Relaxed structures: CuIrS2

The outermost plane of Ir on both faces of a (11-20) film of CuIrS2 was replaced by Ti, Ru or Rh. The film has 32 atoms in its cell. They relaxed, at the in-plane lattice that an earlier step gave it.

A (11-20) film of CuIrS2, about 14 Å thick (on the ordered crystal's own axes), relaxed in PBEsol:
32
Lattice="6.859 0 0 -1.8593 5.8993 0 0 0 25.4997" pbc="T T F"
S 4.014 2.243 6.594
S 0.985 3.656 6.594
Ir 3.43 0 6.702
Cu -0.93 2.95 7.17
Cu 0 0 8.205
S 2.037 0.673 8.32
Ir 2.5 2.95 8.271
S 2.963 5.226 8.32
Cu -0.93 2.95 9.82
Ir 3.43 0 10.074
S 3.908 2.311 10.063
S 1.092 3.589 10.063
Cu 0 0 11.815
Ir 2.5 2.95 11.848
S 2.028 0.643 11.859
S 2.972 5.256 11.859
S 3.902 2.306 13.641
S 1.098 3.593 13.641
Ir 3.43 0 13.651
Cu -0.93 2.95 13.684
S 2.021 0.639 15.437
Ir 2.5 2.95 15.426
S 2.978 5.26 15.437
Cu 0 0 15.679
Ir 3.43 0 17.229
S 3.892 2.277 17.18
S 1.107 3.622 17.18
Cu -0.93 2.95 17.295
Cu 0 0 18.33
Ir 2.5 2.95 18.798
S 1.915 0.706 18.906
S 3.085 5.193 18.906

A (11-20) film of CuIrS2, about 14 Å thick (on the ordered crystal's own axes), relaxed in r2SCAN:
32
Lattice="6.859 0 0 -1.8593 5.8993 0 0 0 25.4997" pbc="T T F"
S 4.003 2.262 6.513
S 0.997 3.637 6.513
Ir 3.43 0 6.633
Cu -0.93 2.95 7.064
Cu 0 0 8.104
Ir 2.5 2.95 8.228
S 2.034 0.665 8.261
S 2.966 5.234 8.261
Cu -0.93 2.95 9.811
Ir 3.43 0 10.045
S 3.913 2.319 10.039
S 1.087 3.58 10.039
Cu 0 0 11.823
S 2.023 0.634 11.847
Ir 2.5 2.95 11.842
S 2.976 5.265 11.847
Ir 3.43 0 13.657
S 3.906 2.316 13.652
Cu -0.93 2.95 13.677
S 1.094 3.583 13.652
S 2.016 0.631 15.461
Ir 2.5 2.95 15.455
S 2.983 5.269 15.461
Cu 0 0 15.689
S 3.896 2.284 17.238
S 1.104 3.615 17.238
Ir 3.43 0 17.271
Cu -0.93 2.95 17.396
Cu 0 0 18.436
Ir 2.5 2.95 18.867
S 1.927 0.688 18.987
S 3.073 5.212 18.987

A (11-20) film of CuIrS2, about 14 Å thick (on the ordered crystal's own axes), with Ti for the outermost Ir, relaxed in PBEsol:
32
Lattice="6.859 0 0 -1.8593 5.8993 0 0 0 25.3151" pbc="T T F"
S 4.017 2.171 6.419
S 0.982 3.728 6.419
Cu -0.93 2.95 6.929
Ti 3.43 0 7.123
Ir 2.5 2.95 8.154
S 1.755 0.734 8.446
S 3.244 5.165 8.446
Cu 0 0 9.416
Cu -0.93 2.95 9.776
Ir 3.43 0 9.944
S 3.898 2.312 9.94
S 1.101 3.587 9.94
Ir 2.5 2.95 11.742
Cu 0 0 11.847
S 2.036 0.641 11.779
S 2.964 5.258 11.779
S 3.894 2.309 13.536
Cu -0.93 2.95 13.468
S 1.106 3.59 13.536
Ir 3.43 0 13.573
S 2.031 0.638 15.375
Ir 2.5 2.95 15.371
S 2.969 5.262 15.375
Cu 0 0 15.539
Cu -0.93 2.95 15.899
S 4.174 2.215 16.869
S 0.826 3.684 16.869
Ir 3.43 0 17.161
Ti 2.5 2.95 18.192
Cu 0 0 18.386
S 1.912 0.779 18.896
S 3.088 5.12 18.896

A (11-20) film of CuIrS2, about 14 Å thick (on the ordered crystal's own axes), with Ti for the outermost Ir, relaxed in r2SCAN:
32
Lattice="6.859 0 0 -1.8593 5.8993 0 0 0 25.3151" pbc="T T F"
S 3.991 2.167 6.309
S 1.008 3.733 6.309
Cu -0.93 2.95 6.686
Ti 3.43 0 7.038
Ir 2.5 2.95 8.099
S 1.749 0.719 8.372
S 3.251 5.181 8.372
Cu 0 0 9.397
Cu -0.93 2.95 9.801
Ir 3.43 0 9.909
S 3.901 2.316 9.908
S 1.099 3.583 9.908
Ir 2.5 2.95 11.729
Cu 0 0 11.838
S 2.032 0.63 11.771
S 2.967 5.27 11.771
S 3.897 2.32 13.544
Cu -0.93 2.95 13.477
S 1.103 3.579 13.544
Ir 3.43 0 13.586
S 2.029 0.634 15.407
Ir 2.5 2.95 15.406
S 2.971 5.266 15.407
Cu 0 0 15.514
Cu -0.93 2.95 15.918
S 4.18 2.231 16.943
S 0.819 3.668 16.943
Ir 3.43 0 17.216
Ti 2.5 2.95 18.277
Cu 0 0 18.629
S 1.938 0.783 19.006
S 3.062 5.116 19.006

A (11-20) film of CuIrS2, about 14 Å thick (on the ordered crystal's own axes), with Ru for the outermost Ir, relaxed in PBEsol:
32
Lattice="6.859 0 0 -1.8593 5.8993 0 0 0 25.3151" pbc="T T F"
Ru 3.43 0 6.559
S 4.057 2.182 6.617
S 0.942 3.718 6.617
Cu -0.93 2.95 7.172
Cu 0 0 8.187
S 2.035 0.653 8.205
Ir 2.5 2.95 8.163
S 2.965 5.246 8.205
Cu -0.93 2.95 9.768
Ir 3.43 0 9.977
S 3.901 2.307 9.98
S 1.099 3.592 9.98
Cu 0 0 11.728
S 2.026 0.642 11.763
Ir 2.5 2.95 11.761
S 2.974 5.257 11.763
Ir 3.43 0 13.554
S 3.903 2.308 13.552
Cu -0.93 2.95 13.587
S 1.097 3.592 13.552
S 2.028 0.642 15.335
Ir 2.5 2.95 15.338
S 2.971 5.257 15.335
Cu 0 0 15.547
S 3.894 2.297 17.11
Cu -0.93 2.95 17.128
S 1.105 3.602 17.11
Ir 3.43 0 17.152
Cu 0 0 18.143
S 1.872 0.768 18.698
S 3.128 5.131 18.698
Ru 2.5 2.95 18.756

A (11-20) film of CuIrS2, about 14 Å thick (on the ordered crystal's own axes), with Ru for the outermost Ir, relaxed in r2SCAN:
32
Lattice="6.859 0 0 -1.8593 5.8993 0 0 0 25.3151" pbc="T T F"
Ru 3.43 0 6.49
S 4.045 2.205 6.531
S 0.954 3.694 6.531
Cu -0.93 2.95 7.07
Cu 0 0 8.114
Ir 2.5 2.95 8.12
S 2.027 0.648 8.155
S 2.972 5.252 8.155
Cu -0.93 2.95 9.729
Ir 3.43 0 9.948
S 3.907 2.315 9.954
S 1.093 3.584 9.954
Cu 0 0 11.734
S 2.022 0.633 11.753
Ir 2.5 2.95 11.753
S 2.977 5.267 11.753
Ir 3.43 0 13.562
S 3.907 2.317 13.562
Cu -0.93 2.95 13.581
S 1.093 3.582 13.562
S 2.023 0.634 15.361
Ir 2.5 2.95 15.367
S 2.977 5.265 15.361
Cu 0 0 15.586
Ir 3.43 0 17.195
S 3.902 2.302 17.16
Cu -0.93 2.95 17.201
S 1.098 3.597 17.16
Cu 0 0 18.245
S 1.884 0.745 18.784
Ru 2.5 2.95 18.825
S 3.116 5.155 18.784

A (11-20) film of CuIrS2, about 14 Å thick (on the ordered crystal's own axes), with Rh for the outermost Ir, relaxed in PBEsol:
32
Lattice="6.859 0 0 -1.8593 5.8993 0 0 0 25.3151" pbc="T T F"
S 4.026 2.239 6.516
S 0.974 3.66 6.516
Rh 3.43 0 6.622
Cu -0.93 2.95 7.1
Cu 0 0 8.128
S 2.029 0.668 8.235
Ir 2.5 2.95 8.175
S 2.971 5.231 8.235
Cu -0.93 2.95 9.751
Ir 3.43 0 9.985
S 3.906 2.311 9.97
S 1.094 3.589 9.97
Cu 0 0 11.721
S 2.028 0.643 11.765
Ir 2.5 2.95 11.757
S 2.972 5.257 11.765
S 3.902 2.307 13.55
S 1.098 3.592 13.55
Ir 3.43 0 13.558
Cu -0.93 2.95 13.594
S 2.023 0.639 15.345
Ir 2.5 2.95 15.33
S 2.977 5.26 15.345
Cu 0 0 15.564
Ir 3.43 0 17.14
S 3.9 2.281 17.08
S 1.099 3.618 17.08
Cu -0.93 2.95 17.187
Cu 0 0 18.215
Rh 2.5 2.95 18.693
S 1.903 0.71 18.799
S 3.097 5.189 18.799

A (11-20) film of CuIrS2, about 14 Å thick (on the ordered crystal's own axes), with Rh for the outermost Ir, relaxed in r2SCAN:
32
Lattice="6.859 0 0 -1.8593 5.8993 0 0 0 25.3151" pbc="T T F"
S 4.012 2.263 6.428
S 0.987 3.636 6.428
Rh 3.43 0 6.55
Cu -0.93 2.95 6.987
Cu 0 0 8.015
Ir 2.5 2.95 8.132
S 2.025 0.662 8.178
S 2.974 5.237 8.178
Cu -0.93 2.95 9.743
S 3.911 2.319 9.946
S 1.089 3.58 9.946
Ir 3.43 0 9.956
Cu 0 0 11.73
S 2.024 0.633 11.755
Ir 2.5 2.95 11.75
S 2.976 5.266 11.755
Ir 3.43 0 13.565
S 3.906 2.316 13.56
Cu -0.93 2.95 13.585
S 1.094 3.583 13.56
S 2.018 0.631 15.369
Ir 2.5 2.95 15.359
S 2.981 5.269 15.369
Cu 0 0 15.572
S 3.904 2.288 17.137
S 1.096 3.612 17.137
Ir 3.43 0 17.183
Cu -0.93 2.95 17.3
Cu 0 0 18.328
Rh 2.5 2.95 18.765
S 1.917 0.687 18.887
S 3.083 5.213 18.887
